Relaxed structures: SnCu

The crystal structure of SnCu was changed from P63/mmc to P6/mmm, Cmcm or CuPt type. The composition was held, and the atoms and the lattice relaxed within each structure's symmetry.

SnCu (P63/mmc), relaxed in vdW-DF-cx (VASP):
{"group": "P6_3/mmc", "cell": {"a": 4.132, "c": 5.009}, "sites": [["Cu", "2a", 0, 0, 0], ["Sn", "2c", "1/3", "2/3", 0.25]]}

SnCu (P63/mmc), relaxed in GAM (VASP):
{"group": "P6_3/mmc", "cell": {"a": 4.269, "c": 5.135}, "sites": [["Cu", "2a", 0, 0, 0], ["Sn", "2c", "1/3", "2/3", 0.25]]}

SnCu (P63/mmc), relaxed in TPSS (VASP):
{"group": "P6_3/mmc", "cell": {"a": 4.147, "c": 5.01}, "sites": [["Cu", "2a", 0, 0, 0], ["Sn", "2c", "1/3", "2/3", 0.25]]}

SnCu (P6/mmm), relaxed in vdW-DF-cx (VASP):
{"group": "P6/mmm", "cell": {"a": 5.367, "c": 4.568}, "sites": [["Cu", "3f", 0, 0.5, 0], ["Sn", "1a", 0, 0, 0], ["Sn", "2d", "1/3", "2/3", 0.5]]}

SnCu (P6/mmm), relaxed in GAM (VASP):
{"group": "P6/mmm", "cell": {"a": 5.491, "c": 4.706}, "sites": [["Cu", "3f", 0, 0.5, 0], ["Sn", "1a", 0, 0, 0], ["Sn", "2d", "1/3", "2/3", 0.5]]}

SnCu (P6/mmm), relaxed in TPSS (VASP):
{"group": "P6/mmm", "cell": {"a": 5.376, "c": 4.584}, "sites": [["Cu", "3f", 0, 0.5, 0], ["Sn", "1a", 0, 0, 0], ["Sn", "2d", "1/3", "2/3", 0.5]]}

SnCu (Cmcm), relaxed in vdW-DF-cx (VASP):
{"group": "Cmcm", "cell": {"a": 3.731, "b": 9.574, "c": 4.028}, "sites": [["Cu", "4c", 0, 0.0774, 0.75], ["Sn", "4c", 0, 0.3586, 0.75]]}

SnCu (Cmcm), relaxed in LDA (CP2K):
{"group": "Cmcm", "cell": {"a": 3.763, "b": 9.23, "c": 4.025}, "sites": [["Cu", "4c", 0, 0.0761, 0.75], ["Sn", "4c", 0, 0.3606, 0.75]]}

SnCu (R-3m), unstable to distortion according to a learned potential, relaxed in GAM (VASP) (doubtful: it relaxed to a cell whose proportions differ from the given one's by over 8%):
{"group": "R-3m", "cell": {"a": 3.179, "c": 13.078}, "sites": [["Cu", "3a", 0, 0, 0], ["Sn", "3b", 0, 0, 0.5]]}

SnCu (R-3m), unstable to distortion according to a learned potential, relaxed in TPSS (VASP):
{"group": "R-3m", "cell": {"a": 3.265, "c": 12.031}, "sites": [["Cu", "3a", 0, 0, 0], ["Sn", "3b", 0, 0, 0.5]]}

SnCu (R-3m), unstable to distortion according to a learned potential, relaxed in LDA (CP2K):
{"group": "R-3m", "cell": {"a": 3.263, "c": 11.592}, "sites": [["Cu", "3a", 0, 0, 0], ["Sn", "3b", 0, 0, 0.5]]}
